Relaxed structures: CuZn2AlTe4

The Al and Zn atoms of CuZn2AlTe4 were arranged in different patterns on the sites that they share. All patterns used one cell of 16 atoms with 6 of these sites, and the atoms and the lattice relaxed.

CuZn2AlTe4 (Fmm2), relaxed in HSE06 (VASP):
{"group": "Fmm2", "cell": {"a": 8.648, "b": 8.652, "c": 12.157}, "sites": [["Al", "4a", 0, 0, 0.5], ["Cu", "4a", 0, 0, 0.9999], ["Te", "8c", 0, 0.2485, 0.8778], ["Te", "8d", 0.2485, 0, 0.1223], ["Zn", "8b", 0.25, 0.25, 0.25]]}

CuZn2AlTe4 (Fmm2), relaxed in PBEsol (GPAW):
{"group": "Fmm2", "cell": {"a": 8.526, "b": 8.53, "c": 12.022}, "sites": [["Al", "4a", 0, 0, 0.5], ["Cu", "4a", 0, 0, 0], ["Te", "8c", 0, 0.2442, 0.8772], ["Te", "8d", 0.2441, 0, 0.1229], ["Zn", "8b", 0.25, 0.25, 0.25]]}

CuZn2AlTe4 (Fmm2), relaxed in r2SCAN (VASP):
{"group": "Fmm2", "cell": {"a": 8.604, "b": 8.605, "c": 12.114}, "sites": [["Al", "4a", 0, 0, 0.5], ["Cu", "4a", 0, 0, 0], ["Te", "8c", 0, 0.2464, 0.8776], ["Te", "8d", 0.2463, 0, 0.1224], ["Zn", "8b", 0.25, 0.25, 0.2501]]}

CuZn2AlTe4 (C2), relaxed in HSE06 (VASP):
{"group": "C2", "cell": {"a": 8.606, "b": 12.185, "c": 6.086, "beta": 134.99}, "sites": [["Al", "2b", 0, 0.75, 0.5], ["Cu", "2a", 0, 0, 0], ["Te", "4c", 0.2432, 0.8769, 0.4916], ["Te", "4c", 0.2485, 0.1231, 0.0053], ["Zn", "2a", 0, 0.4999, 0], ["Zn", "2b", 0, 0.2499, 0.5]]}

CuZn2AlTe4 (C2), relaxed in PBEsol (GPAW):
{"group": "C2", "cell": {"a": 8.52, "b": 12.04, "c": 6.026, "beta": 134.98}, "sites": [["Al", "2b", 0, 0.75, 0.5], ["Cu", "2a", 0, 0, 0], ["Te", "4c", 0.2443, 0.1214, 0.9995], ["Te", "4c", 0.2448, 0.8786, 0.4892], ["Zn", "2a", 0, 0.5, 0], ["Zn", "2b", 0, 0.25, 0.5]]}

CuZn2AlTe4 (C2), relaxed in r2SCAN (VASP):
{"group": "C2", "cell": {"a": 8.587, "b": 12.141, "c": 6.072, "beta": 134.99}, "sites": [["Al", "2b", 0, 0.7502, 0.5], ["Cu", "2a", 0, 0.0003, 0], ["Te", "4c", 0.2436, 0.8777, 0.9974], ["Te", "4c", 0.2467, 0.1223, 0.4904], ["Zn", "2a", 0, 0.4997, 0], ["Zn", "2b", 0, 0.2498, 0.5]]}

CuZn2AlTe4 (Ama2), relaxed in PBEsol (GPAW):
{"group": "Ama2", "cell": {"a": 8.526, "b": 8.515, "c": 12.056}, "sites": [["Al", "4a", 0, 0, 0.5053], ["Cu", "4b", 0.25, 0.2461, 0.7498], ["Te", "4b", 0.25, 0.0072, 0.8734], ["Te", "4b", 0.25, 0.496, 0.8701], ["Te", "8c", 0.0053, 0.2544, 0.6286], ["Zn", "4a", 0, 0, 0.9945], ["Zn", "4b", 0.25, 0.2615, 0.2497]]}

CuZn2AlTe4 (Ama2), relaxed in r2SCAN (VASP):
{"group": "Ama2", "cell": {"a": 8.588, "b": 8.582, "c": 12.167}, "sites": [["Al", "4a", 0, 0, 0.5059], ["Cu", "4b", 0.25, 0.2459, 0.7499], ["Te", "4b", 0.25, 0.0062, 0.873], ["Te", "4b", 0.25, 0.4959, 0.8725], ["Te", "8c", 0.0049, 0.2532, 0.6276], ["Zn", "4a", 0, 0, 0.9936], ["Zn", "4b", 0.25, 0.2604, 0.2498]]}

CuZn2AlTe4 (Aem2), relaxed in PBEsol (GPAW):
{"group": "Aem2", "cell": {"a": 8.524, "b": 8.523, "c": 12.048}, "sites": [["Al", "4b", 0.5, 0, 0.4943], ["Cu", "4c", 0.2512, 0.25, 0.7499], ["Te", "4c", 0.0076, 0.25, 0.6292], ["Te", "4c", 0.4966, 0.25, 0.6279], ["Te", "8d", 0.2469, 0.0056, 0.8713], ["Zn", "4a", 0, 0, 0.006], ["Zn", "4c", 0.2436, 0.25, 0.2501]]}

CuZn2AlTe4 (Aem2), relaxed in r2SCAN (VASP):
{"group": "Aem2", "cell": {"a": 8.59, "b": 8.584, "c": 12.158}, "sites": [["Al", "4b", 0.5, 0, 0.4942], ["Cu", "4c", 0.2507, 0.25, 0.7498], ["Te", "4c", 0.0062, 0.25, 0.6294], ["Te", "4c", 0.4965, 0.25, 0.6258], ["Te", "8d", 0.2488, 0.0051, 0.8721], ["Zn", "4a", 0, 0, 0.0063], ["Zn", "4c", 0.2445, 0.25, 0.2503]]}
